Hexagonal SrLa2Cu3Ag3 from first principles

SrLa2Cu3Ag3 was modelled from SrLa2Cu6 (P6/mmm) by replacing 50% of the Cu by Ag in an ordered pattern.

The geometry is from r2SCAN (VASP, 500 eV cutoff) under symmetry constraints. Single-point runs followed with the hybrid HSE06 (VASP). Values from PBEsol (Quantum ESPRESSO) and the machine-learned potential PET-OMAD-S follow a separate relaxation.

Computing times, on virtual CPUs of a shared Intel Xeon server
Method | k-points | One run
r2SCAN (VASP) | 5×5×8 | not given
PBEsol (Quantum ESPRESSO) | 5×5×8 | 4.3 min on 8 CPUs
rMS-RPBEl (VASP) | 5×5×8 | not given
HSE06 (VASP) | 6×6×8 | not given
PET-OMAD-S | n/a | under 1 s on 1 CPU
One run is the wall time to compute the 9-atom cell from scratch, at fixed geometry with those k-points, plus any analysis of its bands, orbitals and charges, which differs between methods. HSE06 (VASP) takes its exact exchange from every second k-point along each axis.

HSE06 tends to make a metal's bands too wide and its moments too large, so a GGA is often nearer to measurement. The density of states is a broadened average over interpolated bands, and can be 20% or more from the value at the Fermi level itself.

Method | Formation energy (eV/atom) | Volume per atom (Å³) | Bulk modulus (GPa) | Density of states within 0.4 eV of E_F (states/eV per atom)
r2SCAN | −0.190 | 23.29 | n/a | 0.60
HSE06 | n/a | n/a | n/a | 0.52
PBEsol | −0.156 | 22.25 | n/a | 0.62
PET-OMAD-S | −0.138 | 22.00 | 54 | n/a

It has no band gap in r2SCAN. It has none in HSE06 either.

At 0 K, PET-OMAD-S finds a vibration that is very soft or unstable. Its r2SCAN energy of mixing from SrLa2Cu6 and SrLa2Ag6 in the P6/mmm structure is +21 meV/atom.

The crystal is hexagonal (P-62m). Its primitive cell in POSCAR format:
SrLa2Cu3Ag3
1.0
7.85 0 0
-3.925 6.7983 0
0 0 3.9278
Ag Cu Sr La
3 3 1 2
Direct
0.3304 0 0.5
0.6696 0.6696 0.5
0 0.3304 0.5
0.6604 0 0.5
0.3396 0.3396 0.5
0 0.6604 0.5
0 0 0
0.3333 0.6667 0
0.6667 0.3333 0